Computed properties of SrPb4SeS4 (Imm2)

This crystal was derived from SrPb4Se5 (Immm) by replacing 80% of the Se by S in an ordered pattern.

We optimised the atoms and lattice with plane-wave HSE06 in VASP, keeping the symmetry. For comparison we relaxed it with r2SCAN (VASP), the machine-learned potential PET-OMat-S and PBEsol (GPAW).

Computing times, on virtual CPUs of a shared AMD EPYC server
Method | k-points | One run
HSE06 (VASP) | 3×3×3 | not given
PBEsol (GPAW) | 6×6×6 | 9.4 min on 8 CPUs
r2SCAN (VASP) | 6×6×6 | not given
PET-OMat-S | n/a | under 1 s on 1 CPU
One run is the wall time to compute the 10-atom cell from scratch, at fixed geometry with those k-points, plus any analysis of its bands, orbitals and charges, which differs between methods. Semilocal runs correct the energies, forces and stresses of HSE06 (VASP) for a coarse k-mesh, and a single run's time leaves them out.

Spin-orbit coupling is left out of the properties listed below, though the crystal holds Pb. The formation energy's elemental references include the S8 molecule. The HSE06 k-mesh is coarse, which can put its gap about 0.1 eV off.

{"space_group": "Imm2 (No. 44)", "abc_angstrom": [4.257, 6.023, 21.327], "angles": [90, 90, 90], "sites": [["S", "2b", 0, 0.5, 0.0015], ["S", "2b", 0, 0.5, 0.4001], ["S", "2b", 0.5, 0, 0.0984], ["S", "2b", 0, 0.5, 0.1992], ["Se", "2b", 0.5, 0, 0.3001], ["Sr", "2a", 0, 0, 0.9992], ["Pb", "2a", 0, 0, 0.7998], ["Pb", "2a", 0, 0, 0.1966], ["Pb", "2a", 0, 0, 0.6015], ["Pb", "2a", 0, 0, 0.4037]]}

Sr has 6 S at 3.00 to 3.01 Å.

At 0 K, PET-OMat-S finds a vibration that is very soft or unstable.

Method | Band gap (eV) | Formation energy (eV/atom) | Volume per atom (Å³) | Harmonic-mean hole mass (m_e)
HSE06 | 1.46 | −0.912 | 27.34 | n/a
r2SCAN | 1.27 | −1.032 | 27.47 | 0.24
PET-OMat-S | n/a | −0.870 | 27.91 | n/a
PBEsol | 0.78 | −0.875 | 26.43 | n/a

In HSE06 the gap is nearly direct.